Relaxed structures: Si7C

A uniaxial stress strained Si7C along [001]. Positive strain is tensile. The atoms and the rest of the lattice relaxed, so that the only stress is the imposed one.

Si7C (P-43m), +1% uniaxial strain along [001], relaxed in PBE (GPAW):
{"group": "P-42m", "cell": {"a": 5.187, "c": 5.253}, "sites": [["C", "1d", 0.5, 0.5, 0], ["Si", "1a", 0, 0, 0], ["Si", "2f", 0, 0.5, 0.5], ["Si", "4n", 0.2753, 0.2753, 0.2247]]}

Si7C (P-43m), +2% uniaxial strain along [001], relaxed in PBE (GPAW):
{"group": "P-42m", "cell": {"a": 5.173, "c": 5.305}, "sites": [["C", "1d", 0.5, 0.5, 0], ["Si", "1a", 0, 0, 0], ["Si", "2f", 0, 0.5, 0.5], ["Si", "4n", 0.2753, 0.2753, 0.2248]]}

Si7C (P-43m), +3% uniaxial strain along [001], relaxed in PBE (GPAW):
{"group": "P-42m", "cell": {"a": 5.161, "c": 5.357}, "sites": [["C", "1d", 0.5, 0.5, 0], ["Si", "1a", 0, 0, 0], ["Si", "2f", 0, 0.5, 0.5], ["Si", "4n", 0.2753, 0.2753, 0.2248]]}

Si7C (P-43m), +3% uniaxial strain along [001], other dimensions held, relaxed in PBE (GPAW):
{"group": "P-42m", "cell": {"a": 5.201, "c": 5.357}, "sites": [["C", "1d", 0.5, 0.5, 0], ["Si", "1a", 0, 0, 0], ["Si", "2f", 0, 0.5, 0.5], ["Si", "4n", 0.2751, 0.2751, 0.225]]}
